Crystal record: Hg4STe3 (R3m)

Hg4STe3 was built from Cd4STe3 (R3m; itself made from CdTe by substitution) by replacing Cd by Hg.

How was it computed?
r2SCAN: meta-GGA DFT (our DFT code), gave the structure
PBEsol: plane-wave DFT (our DFT code), relaxed for itself

Computing times, on virtual CPUs of a shared AMD EPYC server
Method | k-points | One run
r2SCAN (our DFT code) | 10×10×10 | 3.4 min on 2 CPUs
PBEsol (our DFT code) | 10×10×10 | 3.6 min on 1 CPU
MGGAC (VASP) | 10×10×10 | not given
HSE06 (our DFT code) | 5×5×5 | 3.3 min on 6 CPUs
One run is the wall time to compute the 8-atom cell from scratch, at fixed geometry with those k-points, plus any analysis of its bands, orbitals and charges, which differs between methods.

The formation energy's elemental references include the S8 molecule. For the thermal conductivity, force constants were fitted to randomly displaced supercells, with k-meshes of their own, for the phonons' Boltzmann equation with three-phonon, four-phonon and isotope scattering. The crystal is perfect, ordered and at its 0 K volume, and conduction and scattering by electrons are left out. With PBEsol, half of about 90 measured crystals came within a fifth and nine in ten within a factor of 1.7, not counting the softest and most anharmonic, for which no value is given. Heat that tunnels between modes is added, by Wigner's formula. Where a gap was too narrow for Born charges, long-range dipole forces are left out, which in tests changed a value by up to about 10%. Where vibrations are sensitive to thermal motion, as here, PBEsol has typically come out a sixth too low. A random alloy can conduct several times less than an ordered one, and tens of times less if its masses differ widely.

Where are the atoms?
{"space_group": "R3m (No. 160, hexagonal axes)", "abc_angstrom": [4.54, 4.54, 44.432], "angles": [90, 90, 120], "sites": [["S", "3a", 0, 0, 0.1868], ["Hg", "3a", 0, 0, 0.9978], ["Hg", "3a", 0, 0, 0.2445], ["Hg", "3a", 0, 0, 0.5055], ["Hg", "3a", 0, 0, 0.7515], ["Te", "3a", 0, 0, 0.9344], ["Te", "3a", 0, 0, 0.4415], ["Te", "3a", 0, 0, 0.688]]}

What does the calculation predict?
Property | Method and value
Formation energy (eV/atom) | r2SCAN gives −0.176, PBEsol gives −0.132
Volume per atom (Å³) | r2SCAN gives 33.05, PBEsol gives 32.11
Mean lattice thermal conductivity at 300 K (W/(m K)) | PBEsol gives 0.56
Bulk modulus (GPa) | PBEsol gives 44

It has no band gap in r2SCAN.

What is known of its stability?
At 0 K, r2SCAN finds no imaginary vibration at the zone centre.